ScPtNS (P4/mmm)

ScPtNS was modelled from ScNiNO (P4/mmm) by replacing O by S, then replacing Ni by Pt.

How was it computed?
We optimised the atoms and lattice with plane-wave r2SCAN in VASP, keeping the symmetry. We then ran RPA@r2SCAN (VASP) on the result. For comparison we relaxed it with PBEsol (VASP).

Computing times, on virtual CPUs of a shared AMD EPYC server
Method | k-points | One run
r2SCAN (VASP) | 11×11×7 | 2.1 min on 1 CPU
PBEsol (VASP) | 11×11×7 | 33 s on 1 CPU
r2SCAN+SOC (VASP) | 11×11×7 | 5.6 min on 2 CPUs
revTPSS (VASP) | 11×11×7 | 3.3 min on 1 CPU
mBEEF (VASP) | 11×11×7 | 2.9 min on 1 CPU
HSE06 (VASP) | 10×10×6 | 4.8 min on 16 CPUs
RPA@r2SCAN (VASP) | n/a | 38 min on 8 CPUs
One run is the wall time to compute the 4-atom cell from scratch, at fixed geometry with those k-points, plus any analysis of its bands, orbitals and charges, which differs between methods. HSE06 (VASP) takes its exact exchange from every second k-point along each axis. The RPA's time for a cell covers about twenty starts of its program, on the primitive cell and several k-meshes, which count as one run.

A machine-learned potential finds that this structure, once disturbed, distorts and gains at least 154 meV per atom. The formation energy's elemental references include the S8 molecule. The RPA's numerical error is about 5 meV per atom in a crystal with a clear gap and 15 in one without, or at times three times that, so it doesn't resolve smaller differences. Optical values are for the mean permittivity over polarisations, from direct transitions, broadened by 0.1 eV or more, and lack excitons, local fields and phonons. They have a k-mesh of their own (30×30×18), which can leave them a few per cent off. Free electrons have Gaussian fillings of 0.2 eV here, and an assumed damping of 0.1 eV. In tests on known metals, the reflectance of orange or red light was typically 5 points off, but up to 30 in coloured ones such as copper and gold. In tests on known crystals, the index and extinction at 193 nm were typically 0.1 off, and at times 0.6.

Where are the atoms?
The crystal is tetragonal (P4/mmm). Its primitive cell in extended XYZ format, in Å:
4
Lattice="3.3498 0 0 0 3.3498 0 0 0 5.1139" pbc="T T T"
N 0 0 2.557
S 1.675 1.675 0
Sc 1.675 1.675 2.557
Pt 0 0 0

What does the calculation predict?
Property | Method and value
Formation energy (eV/atom) | r2SCAN gives −0.772, PBEsol gives −0.698, RPA@r2SCAN gives −0.680
Volume per atom (Å³) | r2SCAN gives 14.35, PBEsol gives 14.01
Reflectance at 589 nm (%) | r2SCAN gives 52.5, PBEsol gives 48.5
Refractive index at 589 nm | r2SCAN gives 1.61, PBEsol gives 1.91
Extinction coefficient at 193 nm | r2SCAN gives 1.53, PBEsol gives 1.75
Bulk modulus (GPa) | PBEsol gives 173

It has no band gap in r2SCAN. It has none in HSE06 either.

What is known of its stability?
At 0 K, PBEsol finds it unstable, with imaginary vibration at the zone centre (down to 118i cm⁻¹).